Relaxed structures: NiFe

The outermost plane of Fe on both faces of a (110) film of NiFe was replaced by Al, Mn or Ru. The film has 12 atoms in its cell. They relaxed, at the in-plane lattice that an earlier step gave it.

A (110) film of NiFe, about 10 Å thick, spin-polarized, relaxed in PBEsol (VASP):
12
Lattice="3.5336 0 0 0 3.4889 0 0 0 21.7228" pbc="T T F"
Fe 0 1.744 6.504
Ni 1.767 0 6.554
Fe 0 0 8.226
Ni 1.767 1.744 8.236
Ni 1.767 0 9.988
Fe 0 1.744 9.984
Fe 0 0 11.739
Ni 1.767 1.744 11.735
Ni 1.767 0 13.487
Fe 0 1.744 13.496
Fe 0 0 15.219
Ni 1.767 1.744 15.169

A (110) film of NiFe, about 10 Å thick, with Al for the outermost Fe, spin-polarized, relaxed in PBEsol (VASP):
12
Lattice="3.5336 0 0 0 3.4889 0 0 0 21.7139" pbc="T T F"
Al 0 1.744 6.419
Ni 1.767 0 6.541
Fe 0 0 8.266
Ni 1.767 1.744 8.256
Ni 1.767 0 9.983
Fe 0 1.744 9.977
Fe 0 0 11.737
Ni 1.767 1.744 11.731
Fe 0 1.744 13.448
Ni 1.767 0 13.458
Ni 1.767 1.744 15.173
Al 0 0 15.295

A (110) film of NiFe, about 10 Å thick, with Mn for the outermost Fe, spin-polarized, relaxed in PBEsol (VASP):
12
Lattice="3.5336 0 0 0 3.4889 0 0 0 21.7139" pbc="T T F"
Mn 0 1.744 6.309
Ni 1.767 0 6.555
Fe 0 0 8.24
Ni 1.767 1.744 8.232
Ni 1.767 0 9.985
Fe 0 1.744 9.975
Fe 0 0 11.738
Ni 1.767 1.744 11.729
Ni 1.767 0 13.482
Fe 0 1.744 13.474
Ni 1.767 1.744 15.158
Mn 0 0 15.405

A (110) film of NiFe, about 10 Å thick, with Ru for the outermost Fe, spin-polarized, relaxed in PBEsol (VASP):
12
Lattice="3.5336 0 0 0 3.4889 0 0 0 21.7139" pbc="T T F"
Ru 0 1.744 6.424
Ni 1.767 0 6.556
Fe 0 0 8.205
Ni 1.767 1.744 8.253
Ni 1.767 0 9.985
Fe 0 1.744 9.998
Fe 0 0 11.716
Ni 1.767 1.744 11.729
Ni 1.767 0 13.46
Fe 0 1.744 13.509
Ni 1.767 1.744 15.158
Ru 0 0 15.29
